Relaxed structures: HfZrN2

Films of HfZrN2 were cut with (001) or (100) faces. Each has the bulk's composition, and bare surfaces. Indices refer to the conventional cell of the ordered crystal (Pmmn). On the hexagonal axes of the simpler crystal in which Zr and Hf aren't told apart, (001) is of the type {10-10} and (100) is of the type {11-20}. The in-plane lattice was held at the bulk's, and all atoms relaxed.

HfZrN2 (Pmmn), relaxed in r2SCAN:
{"group": "Pmmn", "origin": 2, "cell": {"a": 3.164, "b": 5.458, "c": 5.485}, "sites": [["Hf", "2a", 0.25, 0.25, 0.0835], ["N", "4e", 0.25, 0.5008, 0.7566], ["Zr", "2b", 0.25, 0.75, 0.4173]]}

HfZrN2 (Pmmn), relaxed in r2SCAN+D3(BJ):
{"group": "Pmmn", "origin": 2, "cell": {"a": 3.153, "b": 5.439, "c": 5.466}, "sites": [["Hf", "2a", 0.25, 0.25, 0.0835], ["N", "4e", 0.25, 0.5008, 0.7564], ["Zr", "2b", 0.25, 0.75, 0.4172]]}

The (001) surface of HfZrN2 (Pmmn), 16.3 Å film, relaxed in r2SCAN:
24
Lattice="3.1638 0 0 0 5.4584 0 0 0 28.4424" pbc="T T F"
Zr 2.373 1.365 6.67
N 0.791 2.731 7.373
N 0.791 5.456 7.373
Hf 2.373 4.094 8.192
Hf 0.791 1.365 9.217
N 2.373 2.742 10.068
N 2.373 5.446 10.068
Zr 0.791 4.094 11.016
Zr 2.373 1.365 11.937
N 0.791 2.734 12.883
N 0.791 5.453 12.883
Hf 2.373 4.094 13.764
Hf 0.791 1.365 14.679
N 2.373 0.005 15.559
N 2.373 2.724 15.559
Zr 0.791 4.094 16.505
Zr 2.373 1.365 17.426
N 0.791 0.013 18.375
N 0.791 2.717 18.375
Hf 2.373 4.094 19.225
Hf 0.791 1.365 20.25
N 2.373 0.002 21.069
N 2.373 2.727 21.069
Zr 0.791 4.094 21.772

The (001) surface of HfZrN2 (Pmmn), 16.3 Å film, relaxed in PBEsol:
24
Lattice="3.1441 0 0 0 5.4174 0 0 0 28.4424" pbc="T T F"
Zr 2.358 1.354 6.713
N 0.786 2.711 7.411
N 0.786 5.416 7.411
Hf 2.358 4.063 8.235
Hf 0.786 1.354 9.251
N 2.358 2.719 10.104
N 2.358 5.407 10.104
Zr 0.786 4.063 11.034
Zr 2.358 1.354 11.955
N 0.786 2.714 12.885
N 0.786 5.412 12.885
Hf 2.358 4.063 13.769
Hf 0.786 1.354 14.674
N 2.358 0.005 15.557
N 2.358 2.704 15.557
Zr 0.786 4.063 16.488
Zr 2.358 1.354 17.409
N 0.786 0.01 18.339
N 0.786 2.698 18.339
Hf 2.358 4.063 19.192
Hf 0.786 1.354 20.208
N 2.358 0.002 21.032
N 2.358 2.707 21.032
Zr 0.786 4.063 21.73

The (001) surface of HfZrN2 (Pmmn), 16.3 Å film, relaxed in r2SCAN+D3(BJ):
24
Lattice="3.1532 0 0 0 5.4387 0 0 0 28.4424" pbc="T T F"
Zr 2.365 1.36 6.682
N 0.788 2.723 7.388
N 0.788 5.435 7.388
Hf 2.365 4.079 8.209
Hf 0.788 1.36 9.23
N 2.365 2.732 10.079
N 2.365 5.427 10.079
Zr 0.788 4.079 11.026
Zr 2.365 1.36 11.944
N 0.788 2.724 12.887
N 0.788 5.434 12.887
Hf 2.365 4.079 13.765
Hf 0.788 1.36 14.678
N 2.365 0.005 15.555
N 2.365 2.714 15.555
Zr 0.788 4.079 16.498
Zr 2.365 1.36 17.416
N 0.788 0.012 18.363
N 0.788 2.707 18.363
Hf 2.365 4.079 19.212
Hf 0.788 1.36 20.233
N 2.365 0.003 21.054
N 2.365 2.716 21.054
Zr 0.788 4.079 21.76

The (100) surface of HfZrN2 (Pmmn), 14.1 Å film, relaxed in r2SCAN:
36
Lattice="5.4843 0 0 0 5.4584 0 0 0 25.5764" pbc="T T F"
Zr 2.896 4.094 6.464
Hf 5.274 1.365 6.595
N 1.332 2.751 6.63
N 1.332 5.437 6.63
N 4.142 2.733 7.937
N 4.142 5.454 7.937
Zr 2.31 1.365 8.032
Hf 0.441 4.094 8.062
Hf 5.048 1.365 9.615
Zr 3.194 4.094 9.594
N 1.343 2.731 9.656
N 1.343 5.457 9.656
N 4.155 0.004 11.199
Zr 2.304 1.365 11.209
N 4.155 2.725 11.199
Hf 0.459 4.094 11.209
Hf 5.024 1.365 12.788
N 1.342 2.733 12.788
Zr 3.211 4.094 12.788
N 1.342 5.454 12.788
N 4.155 0.004 14.377
Zr 2.304 1.365 14.368
N 4.155 2.725 14.377
Hf 0.459 4.094 14.368
N 1.343 2.731 15.921
N 1.343 5.457 15.921
Hf 5.048 1.365 15.961
Zr 3.194 4.094 15.982
Zr 2.31 1.365 17.544
Hf 0.441 4.094 17.514
N 4.142 2.733 17.639
N 4.142 5.454 17.639
N 1.332 2.751 18.946
N 1.332 5.437 18.946
Hf 5.274 1.365 18.981
Zr 2.896 4.094 19.112

The (100) surface of HfZrN2 (Pmmn), 14.1 Å film, relaxed in PBEsol:
36
Lattice="5.4496 0 0 0 5.4174 0 0 0 25.5764" pbc="T T F"
Zr 2.911 4.063 6.512
Hf 5.233 1.354 6.611
N 1.329 2.728 6.653
N 1.329 5.398 6.653
N 4.109 2.713 7.986
N 4.109 5.413 7.986
Zr 2.301 1.354 8.058
Hf 0.429 4.063 8.084
Hf 5.011 1.354 9.634
Zr 3.174 4.063 9.624
N 1.34 2.71 9.668
N 1.34 5.416 9.668
N 4.119 0.004 11.21
Zr 2.28 1.354 11.217
N 4.119 2.705 11.21
Hf 0.456 4.063 11.218
Hf 4.993 1.354 12.788
N 1.338 2.712 12.788
Zr 3.189 4.063 12.788
N 1.338 5.414 12.788
N 4.119 0.004 14.367
Zr 2.28 1.354 14.36
N 4.119 2.705 14.367
Hf 0.456 4.063 14.359
Hf 5.011 1.354 15.943
N 1.34 2.71 15.908
N 1.34 5.416 15.908
Zr 3.174 4.063 15.953
Zr 2.301 1.354 17.518
Hf 0.429 4.063 17.492
N 4.109 2.713 17.59
N 4.109 5.413 17.59
N 1.329 2.728 18.924
N 1.329 5.398 18.924
Hf 5.233 1.354 18.965
Zr 2.911 4.063 19.064

The (100) surface of HfZrN2 (Pmmn), 14.1 Å film, relaxed in r2SCAN+D3(BJ):
36
Lattice="5.4661 0 0 0 5.4387 0 0 0 25.5764" pbc="T T F"
Zr 2.895 4.079 6.471
Hf 5.252 1.36 6.604
N 1.327 2.743 6.639
N 1.327 5.416 6.639
Zr 2.303 1.36 8.043
N 4.128 2.724 7.953
N 4.128 5.434 7.953
Hf 0.439 4.079 8.075
Hf 5.03 1.36 9.623
Zr 3.184 4.079 9.605
N 1.339 2.721 9.663
N 1.339 5.437 9.663
N 4.14 0.004 11.204
Zr 2.295 1.36 11.213
N 4.14 2.716 11.204
Hf 0.458 4.079 11.214
Hf 5.007 1.36 12.788
N 1.337 2.724 12.788
Zr 3.199 4.079 12.788
N 1.337 5.435 12.788
N 4.14 0.004 14.373
Zr 2.295 1.36 14.363
N 4.14 2.716 14.373
Hf 0.458 4.079 14.363
N 1.339 2.721 15.914
N 1.339 5.437 15.914
Hf 5.03 1.36 15.953
Zr 3.184 4.079 15.972
Zr 2.303 1.36 17.534
Hf 0.439 4.079 17.502
N 4.128 2.724 17.623
N 4.128 5.434 17.623
N 1.327 2.743 18.938
N 1.327 5.416 18.938
Hf 5.252 1.36 18.973
Zr 2.895 4.079 19.105
